Computed properties of Mo5Co (C2/m)

This crystal was built from Mo5Ni (C2/m; itself made from Mo by substitution) by replacing Ni by Co.

Method
The geometry is from r2SCAN (our DFT code, 500 eV cutoff) under symmetry constraints. Single-point runs followed with the hybrid HSE06 (our DFT code). Values from PBEsol (our DFT code) and the machine-learned potential MACE-MPA-0 follow a separate relaxation.

Computing times, on virtual CPUs of a shared AMD EPYC server
Method | k-points | One run
r2SCAN (our DFT code) | 15×15×15 | 2.2 min on 2 CPUs
r2SCAN (VASP) | 15×15×15 | not given
PBEsol (our DFT code) | 15×15×15 | 1.9 min on 2 CPUs
r2SCAN+rVV10 (our DFT code) | 15×15×15 | 99 s on 2 CPUs
HSE06 (our DFT code) | 12×12×12 | 64 s on 16 CPUs
HSE12s (our DFT code) | 12×12×12 | 92 s on 16 CPUs
MACE-MPA-0 | n/a | under 1 s on 1 CPU
One run is the wall time to compute the 6-atom cell from scratch, at fixed geometry with those k-points, plus any analysis of its bands, orbitals and charges, which differs between methods.

A machine-learned potential finds that this structure, once disturbed, distorts and gains at least 146 meV per atom. The properties listed below are for a state with no moment on Co. HSE06 tends to make a metal's bands too wide and its moments too large, so a GGA is often nearer to measurement. The density of states is a broadened average over interpolated bands, and can be 20% or more from the value at the Fermi level itself.

Structure
data_Mo5Co
_symmetry_space_group_name_H-M 'C2/m'
_symmetry_Int_Tables_number 12
_cell_length_a 9.126
_cell_length_b 2.657
_cell_length_c 8.32
_cell_angle_alpha 90
_cell_angle_beta 117.6
_cell_angle_gamma 90
loop_
_atom_site_label
_atom_site_fract_x
_atom_site_fract_y
_atom_site_fract_z
Co1 0 0 0.5
Mo1 0.3217 0 0.1826
Mo2 0 0 0
Mo3 0.6486 0 0.3509

Stability
At 0 K, PBEsol finds it unstable against strain. In r2SCAN it is unstable against its elements.

Properties
Method | Formation energy (eV/atom) | Volume per atom (Å³) | Density of states at E_F (states/eV per atom) | Highest phonon at Γ (cm⁻¹)
r2SCAN | 0.337 | 14.90 | 0.84 | n/a
HSE06 | n/a | n/a | 0.61 | n/a
PBEsol | 0.258 | 14.61 | 0.92 | 255
MACE-MPA-0 | 0.281 | 15.07 | n/a | 191

It has no band gap in r2SCAN, and the states at the Fermi level are mainly Mo d and Co d. It has none in HSE06 or HSE12s either.